LiBiCr2O6 (Cmm2)

The starting structure is that of NaBiTi2O6 (Cmm2), with Ti replaced by Cr, and Na replaced by Li.

VASP relaxed the atoms and the lattice in PBE+U, with PBE PAW potentials (Li_sv, O, Cr_pv, Bi), a 520 eV cutoff, Gaussian smearing of 0.05 eV, U = 3.7 eV on Cr d and 4×4×5 k-points along the computed cell's own vectors. r2SCAN was run once at that geometry, with no U, from the same starting spins. Its potential for Cr has the 3p shell in the core. The spins are collinear and spin–orbit coupling is left out, so no moment has an orbital part. An atom's moment is the part within a sphere round it, so the atoms' moments needn't add up to the cell's. In a test, such moments on V to Ni lay typically 0.2 to 0.4 μB from measured ordered moments. In a test, a search of spin orders like the one below ended with antiparallel spins for three in four known antiferromagnets, and with parallel ones for seven in eight ferromagnets.

Computing times, on virtual CPUs of a shared Intel Xeon server
Method | k-points | Work | Runs | Total CPU time
PBE+U (VASP) | 4×4×5 | 1 cell of 10 atoms, relaxed | 9 | 57 min
r2SCAN (VASP) | 4×4×5 | 1 cell of 10 atoms, fixed geometry | 1 | 4.9 min
A total includes any relaxation, mostly from another method's geometry, and further runs for band edges, spin states, other properties or references, whose cells and meshes can differ.

The atoms moved far, or the cell changed much in shape, as it relaxed. So its bonds may not be those of the starting structure. The PBE+U formation energy is against the pure elements, each relaxed by the same method but with no U on Cr. It includes the fitted corrections of Wang et al. (2021) that the Materials Project uses: −0.687 eV for each O and −1.999 eV for each Cr. In a test on known compounds, such values lay typically 0.05 eV per atom from measured enthalpies, and over 0.18 in one case of ten. It doesn't show whether the crystal is stable against other compounds.

The crystal is orthorhombic, Cmm2 (No. 35), with a = 7.280 Å, b = 7.681 Å, c = 4.529 Å. These and the sites are of the conventional cell, and the computed one has 10 atoms.

Element | Site | Position | Spin moment in PBE+U (μB) | Spin moment in r2SCAN (μB)
Li | 2a | 0, 0, 0.7589 | 0.00 | 0.00
O | 4c | 1/4, 1/4, 0.3986 | −0.13 | −0.12
O | 4d | 0.2615, 0, 0.9232 | −0.02 | −0.01
O | 4e | 0, 0.2451, 0.8864 | −0.05 | −0.04
Cr | 4c | 1/4, 1/4, 0.0219 | 2.14 | 2.08
Bi | 2b | 0, 1/2, 0.6008 | 0.07 | 0.08

Net spin moment of the 10-atom cell: PBE+U gives 4.00 μB, r2SCAN gives 4.00 μB
Formation energy: PBE+U gives −1.906 eV/atom
Volume: PBE+U gives 12.66 Å³ per atom

In PBE+U the state given has parallel spins, and a gap at the computed k-points. Its spins started with sizes of 4 μB on Cr. The crystal was first relaxed from a start with parallel spins, and two other patterns of signs were then tried at that geometry. The first state is the one given. The nearest other had antiparallel spins that cancel, and lay 1 meV per atom of Cr above it. So small a difference leaves the true order open. The relaxation kept the symmetry of the atoms and their starting spins. Any distortions of under 0.02 Å were then averaged out.